Crystal record: Nb5CoRu5Pt (Imm2)

This crystal was derived from Nb5Ru6Pt (Immm) by replacing 16.7% of the Ru by Co in an ordered pattern.

The geometry is from r2SCAN (our DFT code, 500 eV cutoff) under symmetry constraints. Single-point runs followed with the hybrid HSE06 (our DFT code) and the hybrid HISS (our DFT code). Values from the machine-learned potential SevenNet-0 follow a separate relaxation.

Computing times, on virtual CPUs of a shared AMD EPYC server
Method | k-points | One run
r2SCAN (our DFT code) | 8×8×8 | 2.4 min on 2 CPUs
r2SCAN (VASP) | 8×8×8 | not given
r2SCAN (our DFT code, second run) | 8×8×8 | 2.9 min on 1 CPU
HISS (our DFT code) | 8×8×8 | 2.2 min on 16 CPUs
HSE06 (our DFT code) | 8×8×8 | 2.4 min on 16 CPUs
SevenNet-0 | n/a | under 1 s on 1 CPU
One run is the wall time to compute the 12-atom cell from scratch, at fixed geometry with those k-points, plus any analysis of its bands, orbitals and charges, which differs between methods.

The properties listed below are for a state with no moment on Co. HSE06 tends to make a metal's bands too wide and its moments too large, so a GGA is often nearer to measurement. HISS tends to make a metal's bands too wide and its moments too large, so a GGA is often nearer to measurement. HISS is a doubly range-separated hybrid on PBE, with exact exchange only at middle range. The density of states is a broadened average over interpolated bands, and can be 20% or more from the value at the Fermi level itself. A review of the runs doubts the formation energy from r2SCAN (our DFT code), r2SCAN (our DFT code, second run), HISS (our DFT code) and HSE06 (our DFT code), as a missing or small moment may come from starting with too little spin, or none.

The crystal is orthorhombic (Imm2). Its primitive cell in POSCAR format:
Nb5CoRu5Pt
1.0
-4.3068 0 0
0 6.6264 0
2.1534 -3.3132 -6.4171
Nb Co Ru Pt
5 1 5 1
Direct
0 0.9734 0
0.6402 0.6456 0.2804
0.3598 0.3652 0.7196
0.3224 0.821 0.6448
0.6776 0.1762 0.3552
0.5 0.7853 0
0.5 0.215 0
0.8349 0.0651 0.6698
0.176 0.9446 0.352
0.824 0.5925 0.648
0.1651 0.3953 0.3302
0 0.5207 0

At 0 K, PBEsol in our DFT code finds a vibration that is very soft or unstable.

Property | Method and value
Formation energy (eV/atom) | r2SCAN gives −0.270, SevenNet-0 gives −0.229
Volume per atom (Å³) | r2SCAN gives 15.26, SevenNet-0 gives 15.63
Bulk modulus (GPa) | SevenNet-0 gives 190
Density of states within 0.4 eV of E_F (states/eV per atom) | r2SCAN gives 0.86, HSE06 gives 0.60, HISS gives 0.50

It has no band gap in r2SCAN, and the states at the Fermi level are mainly Nb d and Ru d. It has none in HISS or HSE06 either.